KAg2CoO3 (Pnma)

The starting structure is that of KLi2BO3 (Pnma), with B replaced by Co, and Li replaced by Ag.

Method
VASP relaxed the atoms and the lattice in PBE+U, with PBE PAW potentials (O, K_sv, Co, Ag), a 520 eV cutoff, Gaussian smearing of 0.05 eV, U = 3.32 eV on Co d and 3×3×3 k-points along the computed cell's own vectors. r2SCAN was run once at that geometry, with no U, from the same starting spins. The spins are collinear and spin–orbit coupling is left out, so no moment has an orbital part. An atom's moment is the part within a sphere round it, so the atoms' moments needn't add up to the cell's. In a test, such moments on V to Ni lay typically 0.2 to 0.4 μB from measured ordered moments. In a test, a search of spin orders like the one below ended with antiparallel spins for three in four known antiferromagnets, and with parallel ones for seven in eight ferromagnets.

Computing times, on virtual CPUs of a shared Intel Xeon server
Method | k-points | Work | Runs | Total CPU time
PBE+U (VASP) | 3×3×3 | 1 cell of 28 atoms, relaxed | 17 | 11 h
r2SCAN (VASP) | 3×3×3 | 1 cell of 28 atoms, fixed geometry | 1 | 69 min
A total includes any relaxation, mostly from another method's geometry, and further runs for band edges, spin states, other properties or references, whose cells and meshes can differ.

A machine-learned potential finds that the relaxed structure, once disturbed, distorts and gains about 33 meV per atom or more. The atoms moved far, or the cell changed much in shape, as it relaxed. So its bonds may not be those of the starting structure. The PBE+U formation energy is against the pure elements, each relaxed by the same method but with no U on Co. It includes the fitted corrections of Wang et al. (2021) that the Materials Project uses: −0.687 eV for each O and −1.638 eV for each Co. In a test on known compounds, such values lay typically 0.05 eV per atom from measured enthalpies, and over 0.18 in one case of ten. It doesn't show whether the crystal is stable against other compounds.

Structure
The crystal is orthorhombic (Pnma). Its 28-atom cell in extended XYZ format, in Å:
28
Lattice="9.2532 0 0 0 7.7442 0 0 0 7.2607" pbc="T T T"
O 7.895 3.5 2.259
O 3.268 3.5 1.371
O 5.985 7.372 5.89
O 5.05 5.808 3.405
O 4.203 1.936 3.856
O 7.895 0.372 2.259
O 1.358 7.372 5.001
O 1.358 4.244 5.001
O 0.424 5.808 0.225
O 3.268 0.372 1.371
O 8.83 1.936 7.035
O 5.985 4.244 5.89
K 9.112 5.808 2.828
K 4.485 5.808 0.802
K 4.768 1.936 6.458
K 0.141 1.936 4.433
Co 8.095 1.936 1.441
Co 1.159 5.808 5.819
Co 3.468 1.936 2.189
Co 5.785 5.808 5.072
Ag 7.881 4.417 6.928
Ag 1.373 3.327 0.333
Ag 5.999 0.545 3.298
Ag 7.881 7.199 6.928
Ag 3.254 7.199 3.963
Ag 5.999 3.327 3.298
Ag 1.373 0.545 0.333
Ag 3.254 4.417 3.963

Spin moments in μB, in the same order of atoms:
PBE+U: 0.30 −0.30 0.30 0.24 −0.24 0.30 −0.30 −0.30 −0.24 −0.30 0.24 0.30 0.00 0.00 0.00 0.00 2.87 −2.87 −2.87 2.87 0.02 −0.02 0.02 0.02 −0.02 0.02 −0.02 −0.02
r2SCAN: 0.35 −0.35 0.35 0.30 −0.30 0.35 −0.35 −0.35 −0.30 −0.35 0.30 0.35 0.00 0.00 0.00 0.00 2.80 −2.80 −2.80 2.80 0.02 −0.02 0.02 0.02 −0.02 0.02 −0.02 −0.02

Results
Net spin moment of the 28-atom cell: PBE+U gives 0.00 μB, r2SCAN gives 0.00 μB
Formation energy: PBE+U gives −0.866 eV/atom
Volume: PBE+U gives 18.58 Å³ per atom

In PBE+U the state given has antiparallel spins that cancel, and a gap at the computed k-points. Its spins started with sizes of 4 μB on Co. The crystal was first relaxed from a start with parallel spins, and two other patterns of signs were then tried at that geometry. The lower lay 8 meV per atom of Co below the first state, so it was relaxed in its turn and is the one given. The first had parallel spins, with a net moment of 16.00 μB for this cell. So small a difference leaves the true order open. The same was done from low starting moments on Co, which ended 134 meV per atom higher, with no moment on Co. The relaxation kept the symmetry of the atoms and their starting spins. Any distortions of under 0.02 Å were then averaged out.